WSnS4 (Pmma)

The starting structure is that of WS2 (P6_3/mmc), with 1/2 of the W replaced by Sn in one ordered arrangement.

The DFT code relaxed the cell in PBE+D3(BJ), with the DFT code's soft PAW datasets, plane waves to 420 eV, Gaussian smearing of 0.1 eV. A copy was also relaxed with r2SCAN+rVV10.

Computing times, on virtual CPUs of a shared Intel Xeon (Granite Rapids) server
Method | k-points | One run
PBE+D3(BJ) | 3×10×5 | 86 s on 1 CPU
r2SCAN+rVV10 | 3×10×5 | 96 s on 1 CPU
One run is the wall time to compute the 12-atom cell from scratch, at fixed geometry with those k-points, plus any analysis of its bands, orbitals and charges, which differs between methods.

A machine-learned potential finds that this structure, once disturbed, distorts and gains at least 10 meV per atom. The density of states is a broadened average over interpolated bands, and can be 20% or more from the value at the Fermi level itself. PBE+D3(BJ): This metal's shear constants change too much with the k-mesh or smearing to give. The formation energy's elemental references include the S8 molecule. The k-mesh alone can make changes of about 3% in the density of states, so its trend here is hardly resolved.

Method | Formation energy (eV/atom) | Volume per atom (Å³) | Density of states within 0.4 eV of E_F (states/eV per atom) | Highest phonon at Γ (cm⁻¹)
PBE+D3(BJ) | −0.431 | 20.01 | 0.32 | 386
r2SCAN+rVV10 | −0.436 | 21.22 | 0.29 | n/a

It has no band gap in PBE+D3(BJ), and the states at the Fermi level are mainly S p and W d.

The crystal is orthorhombic (Pmma). Its primitive cell in extended XYZ format, in Å:
12
Lattice="0 11.147 0 3.3512 0 0 0 0 -6.4275" pbc="T T T"
S 1.676 6.832 -2.642
S 0 1.268 -1.088
S 1.676 9.889 -2.642
S 0 4.306 -1.088
S 0 6.841 -5.34
S 1.676 1.258 -3.786
S 0 9.879 -5.34
S 1.676 4.315 -3.786
Sn 0 8.36 -1.177
Sn 0 2.787 -5.251
W 1.676 2.787 -1.984
W 1.676 8.36 -4.443